Relaxed structures: GeSiC2

In GeSiC2, every Ge atom was replaced by Sn, Hf or Ta. Each began in the structure of GeSiC2, and the atoms and the lattice relaxed within its symmetry.

GeSiC2 (P3m1), unstable to distortion according to a learned potential, relaxed in r2SCAN (VASP):
{"group": "P3m1", "cell": {"a": 3.149, "c": 16.255}, "sites": [["C", "1a", 0, 0, 0.3329], ["C", "1a", 0, 0, 0.6513], ["C", "1a", 0, 0, 0.849], ["C", "1a", 0, 0, 0.9472], ["C", "1c", "2/3", "1/3", 0.4859], ["C", "1c", "2/3", "1/3", 0.6822], ["Ge", "1a", 0, 0, 0.5293], ["Ge", "1c", "2/3", "1/3", 0.804], ["Ge", "1c", "2/3", "1/3", 0.9926], ["Si", "1a", 0, 0, 0.2166], ["Si", "1c", "2/3", "1/3", 0.1383], ["Si", "1c", "2/3", "1/3", 0.3706]]}

GeSiC2 (P3m1), unstable to distortion according to a learned potential, relaxed in PBEsol (CP2K):
{"group": "P3m1", "cell": {"a": 3.15, "c": 16.409}, "sites": [["C", "1a", 0, 0, 0.3335], ["C", "1a", 0, 0, 0.6515], ["C", "1a", 0, 0, 0.8496], ["C", "1a", 0, 0, 0.946], ["C", "1c", "2/3", "1/3", 0.4855], ["C", "1c", "2/3", "1/3", 0.6819], ["Ge", "1a", 0, 0, 0.5293], ["Ge", "1c", "2/3", "1/3", 0.8039], ["Ge", "1c", "2/3", "1/3", 0.9925], ["Si", "1a", 0, 0, 0.2179], ["Si", "1c", "2/3", "1/3", 0.1376], ["Si", "1c", "2/3", "1/3", 0.3708]]}

SnSiC2 (P3m1), unstable to distortion according to a learned potential, relaxed in r2SCAN (VASP):
{"group": "P3m1", "cell": {"a": 3.389, "c": 17.0}, "sites": [["C", "1a", 0, 0, 0.3283], ["C", "1a", 0, 0, 0.6501], ["C", "1a", 0, 0, 0.8591], ["C", "1a", 0, 0, 0.9495], ["C", "1c", "2/3", "1/3", 0.4723], ["C", "1c", "2/3", "1/3", 0.6766], ["Si", "1a", 0, 0, 0.2168], ["Si", "1c", "2/3", "1/3", 0.1543], ["Si", "1c", "2/3", "1/3", 0.3639], ["Sn", "1a", 0, 0, 0.5221], ["Sn", "1c", "2/3", "1/3", 0.0033], ["Sn", "1c", "2/3", "1/3", 0.8038]]}

SnSiC2 (P3m1), unstable to distortion according to a learned potential, relaxed in PBEsol (GPAW):
{"group": "P3m1", "cell": {"a": 3.358, "c": 17.029}, "sites": [["C", "1a", 0, 0, 0.3295], ["C", "1a", 0, 0, 0.6507], ["C", "1a", 0, 0, 0.8591], ["C", "1a", 0, 0, 0.9477], ["C", "1c", "2/3", "1/3", 0.4731], ["C", "1c", "2/3", "1/3", 0.6758], ["Si", "1a", 0, 0, 0.2181], ["Si", "1c", "2/3", "1/3", 0.1528], ["Si", "1c", "2/3", "1/3", 0.3645], ["Sn", "1a", 0, 0, 0.5233], ["Sn", "1c", "2/3", "1/3", 0.003], ["Sn", "1c", "2/3", "1/3", 0.8024]]}

HfSiC2 (P3m1), unstable to distortion according to a learned potential, relaxed in r2SCAN (VASP):
{"group": "P3m1", "cell": {"a": 3.226, "c": 17.315}, "sites": [["C", "1a", 0, 0, 0.3387], ["C", "1a", 0, 0, 0.6795], ["C", "1a", 0, 0, 0.8561], ["C", "1a", 0, 0, 0.9323], ["C", "1c", "2/3", "1/3", 0.4808], ["C", "1c", "2/3", "1/3", 0.6466], ["Hf", "1a", 0, 0, 0.5416], ["Hf", "1c", "2/3", "1/3", 0.7701], ["Hf", "1c", "2/3", "1/3", 0.9971], ["Si", "1a", 0, 0, 0.2311], ["Si", "1c", "2/3", "1/3", 0.1504], ["Si", "1c", "2/3", "1/3", 0.3759]]}

HfSiC2 (P3m1), unstable to distortion according to a learned potential, relaxed in PBEsol (GPAW):
{"group": "P3m1", "cell": {"a": 3.174, "c": 17.538}, "sites": [["C", "1a", 0, 0, 0.3401], ["C", "1a", 0, 0, 0.6788], ["C", "1a", 0, 0, 0.8545], ["C", "1a", 0, 0, 0.9294], ["C", "1c", "2/3", "1/3", 0.4811], ["C", "1c", "2/3", "1/3", 0.6463], ["Hf", "1a", 0, 0, 0.5431], ["Hf", "1c", "2/3", "1/3", 0.7696], ["Hf", "1c", "2/3", "1/3", 0.9982], ["Si", "1a", 0, 0, 0.2337], ["Si", "1c", "2/3", "1/3", 0.1479], ["Si", "1c", "2/3", "1/3", 0.3773]]}

TaSiC2 (P3m1), unstable to distortion according to a learned potential, relaxed in r2SCAN (VASP):
{"group": "P3m1", "cell": {"a": 3.122, "c": 17.001}, "sites": [["C", "1a", 0, 0, 0.3377], ["C", "1a", 0, 0, 0.6817], ["C", "1a", 0, 0, 0.8481], ["C", "1a", 0, 0, 0.9303], ["C", "1c", "2/3", "1/3", 0.4844], ["C", "1c", "2/3", "1/3", 0.649], ["Si", "1a", 0, 0, 0.2291], ["Si", "1c", "2/3", "1/3", 0.1409], ["Si", "1c", "2/3", "1/3", 0.3774], ["Ta", "1a", 0, 0, 0.5528], ["Ta", "1c", "2/3", "1/3", 0.7758], ["Ta", "1c", "2/3", "1/3", 0.9927]]}

TaSiC2 (P3m1), unstable to distortion according to a learned potential, relaxed in PBEsol (GPAW):
{"group": "P3m1", "cell": {"a": 3.078, "c": 17.157}, "sites": [["C", "1a", 0, 0, 0.3387], ["C", "1a", 0, 0, 0.6821], ["C", "1a", 0, 0, 0.8476], ["C", "1a", 0, 0, 0.9279], ["C", "1c", "2/3", "1/3", 0.4851], ["C", "1c", "2/3", "1/3", 0.6487], ["Si", "1a", 0, 0, 0.2311], ["Si", "1c", "2/3", "1/3", 0.1385], ["Si", "1c", "2/3", "1/3", 0.379], ["Ta", "1a", 0, 0, 0.5542], ["Ta", "1c", "2/3", "1/3", 0.7742], ["Ta", "1c", "2/3", "1/3", 0.993]]}

HfSiC2 (P3m1), held on the lattice of GeSiC2, relaxed in r2SCAN (VASP):
{"group": "P3m1", "cell": {"a": 3.149, "c": 16.256}, "sites": [["C", "1a", 0, 0, 0.3382], ["C", "1a", 0, 0, 0.6805], ["C", "1a", 0, 0, 0.855], ["C", "1a", 0, 0, 0.9361], ["C", "1c", "2/3", "1/3", 0.48], ["C", "1c", "2/3", "1/3", 0.6468], ["Hf", "1a", 0, 0, 0.5412], ["Hf", "1c", "2/3", "1/3", 0.7752], ["Hf", "1c", "2/3", "1/3", 0.9972], ["Si", "1a", 0, 0, 0.2285], ["Si", "1c", "2/3", "1/3", 0.1487], ["Si", "1c", "2/3", "1/3", 0.3727]]}

HfSiC2 (P3m1), held on the lattice of GeSiC2, relaxed in PBEsol (GPAW):
{"group": "P3m1", "cell": {"a": 3.119, "c": 16.425}, "sites": [["C", "1a", 0, 0, 0.3395], ["C", "1a", 0, 0, 0.68], ["C", "1a", 0, 0, 0.8543], ["C", "1a", 0, 0, 0.934], ["C", "1c", "2/3", "1/3", 0.4803], ["C", "1c", "2/3", "1/3", 0.6461], ["Hf", "1a", 0, 0, 0.5423], ["Hf", "1c", "2/3", "1/3", 0.7738], ["Hf", "1c", "2/3", "1/3", 0.9982], ["Si", "1a", 0, 0, 0.2305], ["Si", "1c", "2/3", "1/3", 0.1472], ["Si", "1c", "2/3", "1/3", 0.3737]]}
